Relaxed structures: Ga5As3Sb2

In Ga5As3Sb2, every Ga atom was replaced by Al or In. Each began in the structure of Ga5As3Sb2, and the atoms and the lattice relaxed within its symmetry.

Ga5As3Sb2 (R3m), relaxed in r2SCAN:
{"group": "R3m", "cell": {"a": 4.145, "c": 50.763}, "sites": [["As", "3a", 0, 0, 0.4515], ["As", "3a", 0, 0, 0.65], ["As", "3a", 0, 0, 0.8484], ["Ga", "3a", 0, 0, 0.197], ["Ga", "3a", 0, 0, 0.4032], ["Ga", "3a", 0, 0, 0.6017], ["Ga", "3a", 0, 0, 0.7999], ["Ga", "3a", 0, 0, 0.9985], ["Sb", "3a", 0, 0, 0.0507], ["Sb", "3a", 0, 0, 0.2492]]}

Ga5As3Sb2 (R3m), relaxed in PBEsol:
{"group": "R3m", "cell": {"a": 4.135, "c": 50.642}, "sites": [["As", "3a", 0, 0, 0.4516], ["As", "3a", 0, 0, 0.65], ["As", "3a", 0, 0, 0.8485], ["Ga", "3a", 0, 0, 0.1969], ["Ga", "3a", 0, 0, 0.4033], ["Ga", "3a", 0, 0, 0.6017], ["Ga", "3a", 0, 0, 0.7999], ["Ga", "3a", 0, 0, 0.9984], ["Sb", "3a", 0, 0, 0.0506], ["Sb", "3a", 0, 0, 0.2491]]}

In5As3Sb2 (R3m), relaxed in r2SCAN:
{"group": "R3m", "cell": {"a": 4.45, "c": 54.515}, "sites": [["As", "3a", 0, 0, 0.1514], ["As", "3a", 0, 0, 0.3499], ["As", "3a", 0, 0, 0.5483], ["In", "3a", 0, 0, 0.0015], ["In", "3a", 0, 0, 0.2001], ["In", "3a", 0, 0, 0.3984], ["In", "3a", 0, 0, 0.5968], ["In", "3a", 0, 0, 0.803], ["Sb", "3a", 0, 0, 0.751], ["Sb", "3a", 0, 0, 0.9495]]}

Al5As3Sb2 (R3m), held on the lattice of Ga5As3Sb2, relaxed in r2SCAN:
{"group": "R3m", "cell": {"a": 4.145, "c": 50.763}, "sites": [["Al", "3a", 0, 0, 0.0017], ["Al", "3a", 0, 0, 0.2], ["Al", "3a", 0, 0, 0.3982], ["Al", "3a", 0, 0, 0.5964], ["Al", "3a", 0, 0, 0.8034], ["As", "3a", 0, 0, 0.1516], ["As", "3a", 0, 0, 0.3498], ["As", "3a", 0, 0, 0.5481], ["Sb", "3a", 0, 0, 0.7512], ["Sb", "3a", 0, 0, 0.9495]]}

Al5As3Sb2 (R3m), held on the lattice of Ga5As3Sb2, relaxed in PBEsol:
{"group": "R3m", "cell": {"a": 4.135, "c": 50.641}, "sites": [["Al", "3a", 0, 0, 0.0017], ["Al", "3a", 0, 0, 0.2], ["Al", "3a", 0, 0, 0.3982], ["Al", "3a", 0, 0, 0.5964], ["Al", "3a", 0, 0, 0.8035], ["As", "3a", 0, 0, 0.1515], ["As", "3a", 0, 0, 0.3498], ["As", "3a", 0, 0, 0.548], ["Sb", "3a", 0, 0, 0.7513], ["Sb", "3a", 0, 0, 0.9496]]}
